Relaxed structures: NiGe

Shear strain was applied to NiGe between [100] and [010]. The strain is the decrease of the right angle between them, in hundredths of a radian. Only the atoms relaxed in the strained cells.

NiGe (Pnma), +1.12% shear strain between [100] and [010], relaxed in PBEsol (VASP):
{"group": "P2_1/c", "cell": {"a": 3.429, "b": 5.746, "c": 5.326, "beta": 90.64}, "sites": [["Ge", "4e", 0.2497, 0.5877, 0.8114], ["Ni", "4e", 0.2502, 0.1889, 0.9931]]}

NiGe (Pnma), +2.25% shear strain between [100] and [010], relaxed in PBEsol (VASP):
{"group": "P2_1/c", "cell": {"a": 3.429, "b": 5.746, "c": 5.326, "beta": 91.29}, "sites": [["Ge", "4e", 0.2494, 0.5876, 0.8115], ["Ni", "4e", 0.2504, 0.1889, 0.9932]]}

NiGe (Pnma), +3.38% shear strain between [100] and [010], relaxed in PBEsol (VASP):
{"group": "P2_1/c", "cell": {"a": 3.429, "b": 5.746, "c": 5.327, "beta": 91.94}, "sites": [["Ge", "4e", 0.249, 0.5875, 0.8117], ["Ni", "4e", 0.2506, 0.1888, 0.9932]]}
